Crystal record: Mg5S4Te (I-4m2)

Mg5S4Te was derived from Zn5S4Te (I-4m2; itself made from Zn5S4Se by substitution) by replacing Zn by Mg.

How was it computed?
The geometry is from PBE (VASP, 450 eV cutoff) under symmetry constraints. Values from the machine-learned potential PET-MAD-S 1.6 follow a separate relaxation.

Computing times, on virtual CPUs of a shared server
Method | k-points | One run
PBE (VASP) | 6×6×6 | 2.1 min on 1 CPU
PET-MAD-S 1.6 | n/a | under 1 s on 1 CPU
One run is the wall time to compute the 10-atom cell from scratch, at fixed geometry with those k-points, plus any analysis of its bands, orbitals and charges, which differs between methods.

Spin-orbit coupling is left out of the properties listed below, though the crystal holds Te. The formation energy's elemental references include the S8 molecule.

Where are the atoms?
The crystal is tetragonal (I-4m2). Its primitive cell in JSON:
{"lattice_angstrom": [[0.0, -4.1593, 0.0], [-4.1593, 0.0, 0.0], [2.0796, -2.0796, -14.4639]], "species": ["S", "S", "S", "S", "Mg", "Mg", "Mg", "Mg", "Mg", "Te"], "fractional": [[0.6404, 0.8596, 0.7192], [0.0467, 0.4533, 0.9065], [0.4533, 0.0467, 0.0935], [0.8596, 0.6404, 0.2808], [0.3121, 0.6879, 0.3758], [0.6879, 0.3121, 0.6242], [0.0934, 0.9066, 0.8131], [0.5, 0.5, 0.0], [0.9066, 0.0934, 0.1869], [0.25, 0.25, 0.5]]}

What does the calculation predict?
Method | Band gap (eV) | Formation energy (eV/atom) | Volume per atom (Å³) | Bulk modulus (GPa)
PBE | 1.64 | −1.281 | 25.02 | n/a
PET-MAD-S 1.6 | n/a | −1.531 | 24.60 | 53

In PBE the gap is indirect; the valence edge is mainly Te p; the conduction edge is mainly S s and Mg s.

What is known of its stability?
At 0 K, PET-MAD-S 1.6 finds no imaginary vibration in a supercell of 40 atoms.